Crystal record: Sr3V4In (I4/mcm)

The starting structure is that of Ba3Sn4Bi (I4/mcm), with Sn replaced by V, Ba replaced by Sr, and Bi replaced by In.

Method
VASP relaxed the atoms and the lattice in PBE, with PBE PAW potentials (V_pv, Sr_sv, In_d), a 520 eV cutoff, Gaussian smearing of 0.1 eV and 4×4×4 k-points along the computed cell's own vectors. The spins are collinear and spin–orbit coupling is left out, so no moment has an orbital part. An atom's moment is the part within a sphere round it, so the atoms' moments needn't add up to the cell's.

Computing times, on virtual CPUs of a shared server
Method | k-points | Work | Runs | Total CPU time
PBE (VASP) | 4×4×4 | 1 cell of 16 atoms, relaxed | 4 | 3 h
A total includes any relaxation, mostly from another method's geometry, and further runs for band edges, spin states, other properties or references, whose cells and meshes can differ.

A machine-learned potential finds that the relaxed structure, once disturbed, distorts and gains about 197 meV per atom or more. The PBE formation energy is against the pure elements, each relaxed by the same method, and has no fitted corrections. In a test on known compounds, such values lay typically 0.05 eV per atom from measured enthalpies, and over 0.18 in one case of ten.

Results
Net spin moment of the 16-atom cell: PBE gives 0.00 μB
Formation energy: PBE gives 0.698 eV/atom
Volume: PBE gives 29.48 Å³ per atom

In PBE the state given has no atom with a moment of 0.1 μB or more, and no gap or one of under 0.1 eV. Its spins started with sizes of 2.5 μB on V. The crystal was first relaxed from a start with parallel spins, and two other patterns of signs were then tried at that geometry. Both ended with much the same moments as the first. An order that wasn't tried may lie lower. The relaxation kept the symmetry of the atoms and their starting spins. Any distortions of under 0.02 Å were then averaged out.

As the formation energy is positive, the crystal is unstable against its elements in this method.

Structure
The crystal is tetragonal, I4/mcm (No. 140), with a = 8.613 Å, c = 12.715 Å. These and the sites are of the conventional cell, and the computed one has 16 atoms.

Element | Site | Position | Spin moment in PBE (μB)
V | 16l | 0.3952, 0.1048, 0.1967 | 0.00
Sr | 4a | 0, 0, 1/4 | 0.00
Sr | 8h | 0.1641, 0.3359, 0 | 0.00
In | 4c | 0, 0, 0 | 0.00